Relaxed structures: CoPdNi4

Biaxial strain was applied to CoPdNi4 in the (001) plane. Positive strain is tensile. Indices refer to the conventional cell of the ordered crystal (Cmmm). On the tetragonal axes of the simpler crystal in which Co and Pd aren't told apart, (001) is of the type {110}. The atoms and the rest of the lattice relaxed, so that the only stress is the imposed one.

CoPdNi4 (Cmmm), +0.75% biaxial strain in the (001) plane, spin-polarized, relaxed in r2SCAN:
{"group": "Cmmm", "cell": {"a": 3.61, "b": 10.741, "c": 3.535}, "sites": [["Co", "2a", 0, 0, 0], ["Ni", "4i", 0, 0.329, 0], ["Ni", "4j", 0, 0.1718, 0.5], ["Pd", "2c", 0, 0.5, 0.5]]}

CoPdNi4 (Cmmm), +0.75% biaxial strain in the (001) plane, spin-polarized, relaxed in PBEsol:
{"group": "Cmmm", "cell": {"a": 3.58, "b": 10.668, "c": 3.533}, "sites": [["Co", "2a", 0, 0, 0], ["Ni", "4i", 0, 0.3303, 0], ["Ni", "4j", 0, 0.1707, 0.5], ["Pd", "2c", 0, 0.5, 0.5]]}

CoPdNi4 (Cmmm), +0.75% biaxial strain in the (001) plane, spin-polarized, relaxed in HISS (doubtful: it relaxed to a cell whose proportions differ from the given one's by over 8%):
{"group": "Cmmm", "cell": {"a": 3.664, "b": 12.03, "c": 3.533}, "sites": [["Co", "2a", 0, 0, 0], ["Ni", "4i", 0, 0.3291, 0], ["Ni", "4j", 0, 0.1654, 0.5], ["Pd", "2c", 0, 0.5, 0.5]]}

CoPdNi4 (Cmmm), +1.5% biaxial strain in the (001) plane, spin-polarized, relaxed in r2SCAN:
{"group": "Cmmm", "cell": {"a": 3.637, "b": 10.821, "c": 3.503}, "sites": [["Co", "2a", 0, 0, 0], ["Ni", "4i", 0, 0.3286, 0], ["Ni", "4j", 0, 0.1716, 0.5], ["Pd", "2c", 0, 0.5, 0.5]]}

CoPdNi4 (Cmmm), +1.5% biaxial strain in the (001) plane, spin-polarized, relaxed in PBEsol:
{"group": "Cmmm", "cell": {"a": 3.607, "b": 10.748, "c": 3.502}, "sites": [["Co", "2a", 0, 0, 0], ["Ni", "4i", 0, 0.33, 0], ["Ni", "4j", 0, 0.1705, 0.5], ["Pd", "2c", 0, 0.5, 0.5]]}

CoPdNi4 (Cmmm), +1.5% biaxial strain in the (001) plane, spin-polarized, relaxed in HSE06 (doubtful: it relaxed to a cell whose proportions differ from the given one's by over 8%):
{"group": "Cmmm", "cell": {"a": 3.704, "b": 11.787, "c": 3.433}, "sites": [["Co", "2a", 0, 0, 0], ["Ni", "4i", 0, 0.3272, 0], ["Ni", "4j", 0, 0.1664, 0.5], ["Pd", "2c", 0, 0.5, 0.5]]}

CoPdNi4 (Cmmm), +2.25% biaxial strain in the (001) plane, spin-polarized, relaxed in r2SCAN:
{"group": "Cmmm", "cell": {"a": 3.664, "b": 10.901, "c": 3.471}, "sites": [["Co", "2a", 0, 0, 0], ["Ni", "4i", 0, 0.3282, 0], ["Ni", "4j", 0, 0.1714, 0.5], ["Pd", "2c", 0, 0.5, 0.5]]}

CoPdNi4 (Cmmm), +2.25% biaxial strain in the (001) plane, spin-polarized, relaxed in PBEsol:
{"group": "Cmmm", "cell": {"a": 3.633, "b": 10.827, "c": 3.47}, "sites": [["Co", "2a", 0, 0, 0], ["Ni", "4i", 0, 0.3298, 0], ["Ni", "4j", 0, 0.1702, 0.5], ["Pd", "2c", 0, 0.5, 0.5]]}

CoPdNi4 (Cmmm), +2.25% biaxial strain in the (001) plane, spin-polarized, relaxed in HSE06 (doubtful: it relaxed to a cell whose proportions differ from the given one's by over 8%):
{"group": "Cmmm", "cell": {"a": 3.731, "b": 11.874, "c": 3.387}, "sites": [["Co", "2a", 0, 0, 0], ["Ni", "4i", 0, 0.3268, 0], ["Ni", "4j", 0, 0.1659, 0.5], ["Pd", "2c", 0, 0.5, 0.5]]}

CoPdNi4 (Cmmm), +2.25% biaxial strain in the (001) plane, other dimensions held, spin-polarized, relaxed in r2SCAN:
{"group": "Cmmm", "cell": {"a": 3.664, "b": 10.901, "c": 3.588}, "sites": [["Co", "2a", 0, 0, 0], ["Ni", "4i", 0, 0.3287, 0], ["Ni", "4j", 0, 0.172, 0.5], ["Pd", "2c", 0, 0.5, 0.5]]}

CoPdNi4 (Cmmm), +2.25% biaxial strain in the (001) plane, other dimensions held, spin-polarized, relaxed in PBEsol:
{"group": "Cmmm", "cell": {"a": 3.633, "b": 10.827, "c": 3.564}, "sites": [["Co", "2a", 0, 0, 0], ["Ni", "4i", 0, 0.3303, 0], ["Ni", "4j", 0, 0.1707, 0.5], ["Pd", "2c", 0, 0.5, 0.5]]}

CoPdNi4 (Cmmm), +2.25% biaxial strain in the (001) plane, other dimensions held, spin-polarized, relaxed in HISS (doubtful: it relaxed to a cell whose proportions differ from the given one's by over 8%):
{"group": "Cmmm", "cell": {"a": 3.719, "b": 12.209, "c": 3.525}, "sites": [["Co", "2a", 0, 0, 0], ["Ni", "4i", 0, 0.3291, 0], ["Ni", "4j", 0, 0.1649, 0.5], ["Pd", "2c", 0, 0.5, 0.5]]}
